Relaxed structures: InAlN2

In InAlN2, one In atom in 9 (site 3 of 3) was replaced by Ga, Sn or Pb. All runs used one cell of 36 atoms, in which the atoms and the lattice relaxed.

InAlN2 (P3m1), relaxed in r2SCAN (VASP):
{"group": "P3m1", "cell": {"a": 3.313, "c": 16.331}, "sites": [["Al", "1a", 0, 0, 0.1564], ["Al", "1c", "2/3", "1/3", 0.008], ["Al", "1c", "2/3", "1/3", 0.6741], ["In", "1a", 0, 0, 0.5069], ["In", "1a", 0, 0, 0.8407], ["In", "1c", "2/3", "1/3", 0.3226], ["N", "1a", 0, 0, 0.2704], ["N", "1a", 0, 0, 0.6411], ["N", "1a", 0, 0, 0.9747], ["N", "1c", "2/3", "1/3", 0.1228], ["N", "1c", "2/3", "1/3", 0.4541], ["N", "1c", "2/3", "1/3", 0.7882]]}

Ga substituting for In (site 3 of 3) in InAlN2 (P3m1), 1 in 9, relaxed in r2SCAN (VASP):
{"group": "P31m", "cell": {"a": 5.709, "c": 16.194}, "sites": [["Al", "1a", 0, 0, 0.8442], ["Al", "2b", "1/3", "2/3", 0.8466], ["Al", "3c", 0, 0.3277, 0.3223], ["Al", "3c", 0, 0.3308, 0.9957], ["Ga", "1a", 0, 0, 0.16], ["In", "1a", 0, 0, 0.4934], ["In", "2b", "1/3", "2/3", 0.16], ["In", "2b", "1/3", "2/3", 0.4901], ["In", "3c", 0, 0.335, 0.6776], ["N", "1a", 0, 0, 0.0356], ["N", "1a", 0, 0, 0.3588], ["N", "1a", 0, 0, 0.7293], ["N", "2b", "1/3", "2/3", 0.0264], ["N", "2b", "1/3", "2/3", 0.354], ["N", "2b", "1/3", "2/3", 0.7314], ["N", "3c", 0, 0.3097, 0.2069], ["N", "3c", 0, 0.3303, 0.8798], ["N", "3c", 0, 0.3358, 0.5449]]}

Ga substituting for In (site 3 of 3) in InAlN2 (P3m1), 1 in 9, relaxed in PBEsol (Quantum ESPRESSO):
{"group": "P31m", "cell": {"a": 5.707, "c": 16.183}, "sites": [["Al", "1a", 0, 0, 0.8444], ["Al", "2b", "1/3", "2/3", 0.8468], ["Al", "3c", 0, 0.328, 0.3227], ["Al", "3c", 0, 0.3305, 0.9962], ["Ga", "1a", 0, 0, 0.1599], ["In", "1a", 0, 0, 0.4933], ["In", "2b", "1/3", "2/3", 0.16], ["In", "2b", "1/3", "2/3", 0.49], ["In", "3c", 0, 0.3351, 0.6772], ["N", "1a", 0, 0, 0.0359], ["N", "1a", 0, 0, 0.359], ["N", "1a", 0, 0, 0.7288], ["N", "2b", "1/3", "2/3", 0.0265], ["N", "2b", "1/3", "2/3", 0.3542], ["N", "2b", "1/3", "2/3", 0.7309], ["N", "3c", 0, 0.3095, 0.2066], ["N", "3c", 0, 0.3303, 0.8797], ["N", "3c", 0, 0.3358, 0.5447]]}

Sn substituting for In (site 3 of 3) in InAlN2 (P3m1), 1 in 9, relaxed in r2SCAN (VASP):
{"group": "P31m", "cell": {"a": 5.738, "c": 16.414}, "sites": [["Al", "1a", 0, 0, 0.8424], ["Al", "2b", "1/3", "2/3", 0.843], ["Al", "3c", 0, 0.3323, 0.3275], ["Al", "3c", 0, 0.3364, 0.9913], ["In", "1a", 0, 0, 0.4941], ["In", "2b", "1/3", "2/3", 0.1582], ["In", "2b", "1/3", "2/3", 0.4934], ["In", "3c", 0, 0.3337, 0.677], ["N", "1a", 0, 0, 0.0287], ["N", "1a", 0, 0, 0.3584], ["N", "1a", 0, 0, 0.7296], ["N", "2b", "1/3", "2/3", 0.0248], ["N", "2b", "1/3", "2/3", 0.3572], ["N", "2b", "1/3", "2/3", 0.7302], ["N", "3c", 0, 0.3255, 0.2115], ["N", "3c", 0, 0.332, 0.8778], ["N", "3c", 0, 0.3339, 0.546], ["Sn", "1a", 0, 0, 0.1601]]}

Sn substituting for In (site 3 of 3) in InAlN2 (P3m1), 1 in 9, relaxed in PBEsol (Quantum ESPRESSO):
{"group": "P31m", "cell": {"a": 5.737, "c": 16.4}, "sites": [["Al", "1a", 0, 0, 0.8424], ["Al", "2b", "1/3", "2/3", 0.8432], ["Al", "3c", 0, 0.3326, 0.3281], ["Al", "3c", 0, 0.3362, 0.9918], ["In", "1a", 0, 0, 0.494], ["In", "2b", "1/3", "2/3", 0.1581], ["In", "2b", "1/3", "2/3", 0.4933], ["In", "3c", 0, 0.3338, 0.6766], ["N", "1a", 0, 0, 0.0287], ["N", "1a", 0, 0, 0.3586], ["N", "1a", 0, 0, 0.729], ["N", "2b", "1/3", "2/3", 0.0249], ["N", "2b", "1/3", "2/3", 0.3576], ["N", "2b", "1/3", "2/3", 0.7296], ["N", "3c", 0, 0.3266, 0.2115], ["N", "3c", 0, 0.332, 0.8775], ["N", "3c", 0, 0.3338, 0.5458], ["Sn", "1a", 0, 0, 0.1601]]}

Pb substituting for In (site 3 of 3) in InAlN2 (P3m1), 1 in 9, spin-polarized, relaxed in r2SCAN (VASP):
{"group": "P31m", "cell": {"a": 5.746, "c": 16.5}, "sites": [["Al", "1a", 0, 0, 0.8444], ["Al", "2b", "1/3", "2/3", 0.8402], ["Al", "3c", 0, 0.3362, 0.9881], ["Al", "3c", 0, 0.3364, 0.33], ["In", "1a", 0, 0, 0.4937], ["In", "2b", "1/3", "2/3", 0.1586], ["In", "2b", "1/3", "2/3", 0.496], ["In", "3c", 0, 0.3311, 0.6773], ["N", "1a", 0, 0, 0.01], ["N", "1a", 0, 0, 0.3602], ["N", "1a", 0, 0, 0.7309], ["N", "2b", "1/3", "2/3", 0.0248], ["N", "2b", "1/3", "2/3", 0.363], ["N", "2b", "1/3", "2/3", 0.7276], ["N", "3c", 0, 0.3315, 0.5471], ["N", "3c", 0, 0.3393, 0.8744], ["N", "3c", 0, 0.3462, 0.2168], ["Pb", "1a", 0, 0, 0.159]]}

Pb substituting for In (site 3 of 3) in InAlN2 (P3m1), 1 in 9, spin-polarized, relaxed in PBEsol (Quantum ESPRESSO):
{"group": "P31m", "cell": {"a": 5.745, "c": 16.478}, "sites": [["Al", "1a", 0, 0, 0.8446], ["Al", "2b", "1/3", "2/3", 0.8406], ["Al", "3c", 0, 0.3363, 0.3303], ["Al", "3c", 0, 0.3365, 0.9888], ["In", "1a", 0, 0, 0.4935], ["In", "2b", "1/3", "2/3", 0.1583], ["In", "2b", "1/3", "2/3", 0.4958], ["In", "3c", 0, 0.3311, 0.677], ["N", "1a", 0, 0, 0.012], ["N", "1a", 0, 0, 0.36], ["N", "1a", 0, 0, 0.7304], ["N", "2b", "1/3", "2/3", 0.025], ["N", "2b", "1/3", "2/3", 0.3628], ["N", "2b", "1/3", "2/3", 0.7272], ["N", "3c", 0, 0.3315, 0.5468], ["N", "3c", 0, 0.3386, 0.8747], ["N", "3c", 0, 0.3467, 0.2162], ["Pb", "1a", 0, 0, 0.1588]]}
